Relaxed structures: ZrAg5O3

In ZrAg5O3, every Ag atom was replaced by V, Sn or Hf. Each began in the structure of ZrAg5O3, and the atoms and the lattice relaxed within its symmetry.

ZrAg5O3 (P31m), relaxed in r2SCAN (our DFT code):
{"group": "P31m", "cell": {"a": 5.406, "c": 5.455}, "sites": [["Ag", "2b", "1/3", "2/3", 0.3119], ["Ag", "3c", 0, 0.6669, 0.6974], ["O", "3c", 0, 0.3231, 0.0324], ["Zr", "1a", 0, 0, 0.1868]]}

ZrAg5O3 (P31m), relaxed in vdW-DF2 (VASP):
{"group": "P31m", "cell": {"a": 5.717, "c": 5.592}, "sites": [["Ag", "2b", "1/3", "2/3", 0.307], ["Ag", "3c", 0, 0.6598, 0.6956], ["O", "3c", 0, 0.3129, 0.0382], ["Zr", "1a", 0, 0, 0.1849]]}

ZrAg5O3 (P31m), relaxed in vdW-DF (SIESTA):
{"group": "P31m", "cell": {"a": 5.616, "c": 5.615}, "sites": [["Ag", "2b", "1/3", "2/3", 0.3088], ["Ag", "3c", 0, 0.665, 0.6976], ["O", "3c", 0, 0.3159, 0.0353], ["Zr", "1a", 0, 0, 0.1838]]}

ZrV5O3 (P31m), relaxed in PBEsol (our DFT code):
{"group": "P31m", "cell": {"a": 4.805, "c": 5.016}, "sites": [["O", "3c", 0, 0.3405, 0.9899], ["V", "2b", "1/3", "2/3", 0.2741], ["V", "3c", 0, 0.6562, 0.7345], ["Zr", "1a", 0, 0, 0.2786]]}

ZrV5O3 (P31m), relaxed in vdW-DF2 (VASP):
{"group": "P31m", "cell": {"a": 4.936, "c": 5.22}, "sites": [["O", "3c", 0, 0.3385, 0.991], ["V", "2b", "1/3", "2/3", 0.2781], ["V", "3c", 0, 0.6531, 0.7301], ["Zr", "1a", 0, 0, 0.2805]]}

ZrSn5O3 (P31m), relaxed in PBEsol (our DFT code):
{"group": "P31m", "cell": {"a": 5.463, "c": 7.804}, "sites": [["O", "3c", 0, 0.3233, 0.1283], ["Sn", "2b", "1/3", "2/3", 0.2937], ["Sn", "3c", 0, 0.6686, 0.669], ["Zr", "1a", 0, 0, 0.0205]]}

ZrSn5O3 (P31m), relaxed in vdW-DF2 (VASP):
{"group": "P31m", "cell": {"a": 5.801, "c": 8.205}, "sites": [["O", "3c", 0, 0.3132, 0.1266], ["Sn", "2b", "1/3", "2/3", 0.2773], ["Sn", "3c", 0, 0.6715, 0.6802], ["Zr", "1a", 0, 0, 0.0249]]}

Hf5ZrO3 (P31m), relaxed in PBEsol (our DFT code):
{"group": "P31m", "cell": {"a": 5.562, "c": 5.088}, "sites": [["Hf", "2b", "1/3", "2/3", 0.2646], ["Hf", "3c", 0, 0.6674, 0.7389], ["O", "3c", 0, 0.3401, 0.9991], ["Zr", "1a", 0, 0, 0.2567]]}

Hf5ZrO3 (P31m), relaxed in vdW-DF2 (VASP):
{"group": "P31m", "cell": {"a": 5.663, "c": 5.332}, "sites": [["Hf", "2b", "1/3", "2/3", 0.2746], ["Hf", "3c", 0, 0.6675, 0.7292], ["O", "3c", 0, 0.3433, 0.9987], ["Zr", "1a", 0, 0, 0.2672]]}

Hf5ZrO3 (P31m), relaxed in HSE06 (our DFT code):
{"group": "P31m", "cell": {"a": 5.569, "c": 5.172}, "sites": [["Hf", "2b", "1/3", "2/3", 0.2689], ["Hf", "3c", 0, 0.6675, 0.7343], ["O", "3c", 0, 0.3407, 0.9991], ["Zr", "1a", 0, 0, 0.2618]]}

Hf5ZrO3 (P31m), relaxed in vdW-DF (SIESTA):
{"group": "P31m", "cell": {"a": 5.632, "c": 5.286}, "sites": [["Hf", "2b", "1/3", "2/3", 0.2743], ["Hf", "3c", 0, 0.6675, 0.7296], ["O", "3c", 0, 0.3426, 0.9988], ["Zr", "1a", 0, 0, 0.2663]]}

ZrV5O3 (P31m), held on the lattice of ZrAg5O3, spin-polarized, relaxed in r2SCAN (our DFT code):
{"group": "P31m", "cell": {"a": 5.406, "c": 5.455}, "sites": [["O", "3c", 0, 0.336, 0.986], ["V", "2b", "1/3", "2/3", 0.2495], ["V", "3c", 0, 0.6859, 0.7531], ["Zr", "1a", 0, 0, 0.2834]]}

ZrV5O3 (P31m), held on the lattice of ZrAg5O3, spin-polarized, relaxed in PBEsol (our DFT code):
{"group": "P31m", "cell": {"a": 5.32, "c": 5.428}, "sites": [["O", "3c", 0, 0.3383, 0.9904], ["V", "2b", "1/3", "2/3", 0.269], ["V", "3c", 0, 0.6391, 0.744], ["Zr", "1a", 0, 0, 0.2587]]}

ZrV5O3 (P31m), held on the lattice of ZrAg5O3, spin-polarized, relaxed in vdW-DF2 (VASP):
{"group": "P31m", "cell": {"a": 5.717, "c": 5.591}, "sites": [["O", "3c", 0, 0.3211, 0.9862], ["V", "2b", "1/3", "2/3", 0.2486], ["V", "3c", 0, 0.7007, 0.7519], ["Zr", "1a", 0, 0, 0.2884]]}
